Computed properties of SrMnAsBi (I4/mmm)

SrMnAsBi was built from BaMnSbBi (I4/mmm; itself made from BaMnSb2 by substitution) by replacing Sb by As, then replacing Ba by Sr.

The geometry is from PBE (VASP, 500 eV cutoff) under symmetry constraints. Values from the machine-learned potential PET-OMat-S follow a separate relaxation.

Computing times, on virtual CPUs of a shared Intel Xeon (Granite Rapids) server
Method | k-points | One run
PBE (VASP) | 8×8×8 | not given
r2SCAN (our DFT code) | 8×8×8 | 4 min on 2 CPUs
PET-OMat-S | n/a | under 1 s on 1 CPU
One run is the wall time to compute the 8-atom cell from scratch, at fixed geometry with those k-points, plus any analysis of its bands, orbitals and charges, which differs between methods.

The formation energy's elemental references include antiferromagnetic fcc Mn. Bulk SrMnAsBi was computed with one antiparallel order, which can lower its symmetry. At its relaxed geometry under PBE, the parallel order ends about 340 meV per magnetic atom higher, and no other order was tried.

Property | Method and value
Formation energy (eV/atom) | PBE gives −0.571, PET-OMat-S gives −0.481
Volume per atom (Å³) | PBE gives 26.69, PET-OMat-S gives 27.08
Bulk modulus (GPa) | PET-OMat-S gives 16

It has no band gap in PBE.

At 0 K, PET-OMat-S finds it unstable, with imaginary vibration in a supercell of 32 atoms (down to 43i cm⁻¹).

{"space_group": "I4/mmm (No. 139)", "abc_angstrom": [4.387, 4.387, 22.187], "angles": [90, 90, 90], "sites": [["Mn", "4d", 0, 0.5, 0.25], ["As", "4e", 0, 0, 0.3111], ["Sr", "4e", 0, 0, 0.125], ["Bi", "4c", 0, 0.5, 0]]}